Crystal record: NaLaSn4 (Amm2)

NaLaSn4 was built from NaLaIn4 (Pm; itself made from CaSb2 by substitution) by replacing In by Sn.

The geometry is from PBEsol (VASP, 450 eV cutoff) under symmetry constraints. Values from the machine-learned potential PET-MAD-S 1.6 follow a separate relaxation.

Computing times, on virtual CPUs of a shared server
Method | k-points | One run
PBEsol (VASP) | 8×7×8 | not given
r2SCAN (GPAW) | 8×7×8 | 8.4 min on 8 CPUs
PET-MAD-S 1.6 | n/a | under 1 s on 1 CPU
One run is the wall time to compute the 6-atom cell from scratch, at fixed geometry with those k-points, plus any analysis of its bands, orbitals and charges, which differs between methods.

The cell's proportions changed by 24% as it relaxed. The density of states is a broadened average over interpolated bands, and can be 20% or more from the value at the Fermi level itself.

The crystal is orthorhombic (Amm2). Its primitive cell in POSCAR format:
NaLaSn4
1.0
4.7212 0 -0.0993
0 4.4133 0
-2.1995 0 7.7101
Na Sn La
1 4 1
Direct
0.4079 0 0.3158
0.7598 0 0.0195
0.2487 0.5 0.9975
0.0667 0 0.6334
0.9235 0.5 0.347
0.5934 0.5 0.6868

At 0 K, PET-MAD-S 1.6 finds a vibration that is very soft or unstable.

Property | PBEsol | PET-MAD-S 1.6
Formation energy (eV/atom) | −0.383 | −0.372
Volume per atom (Å³) | 26.61 | 27.78
Density of states at E_F (states/eV per atom) | 0.53 | n/a

It has no band gap in PBEsol.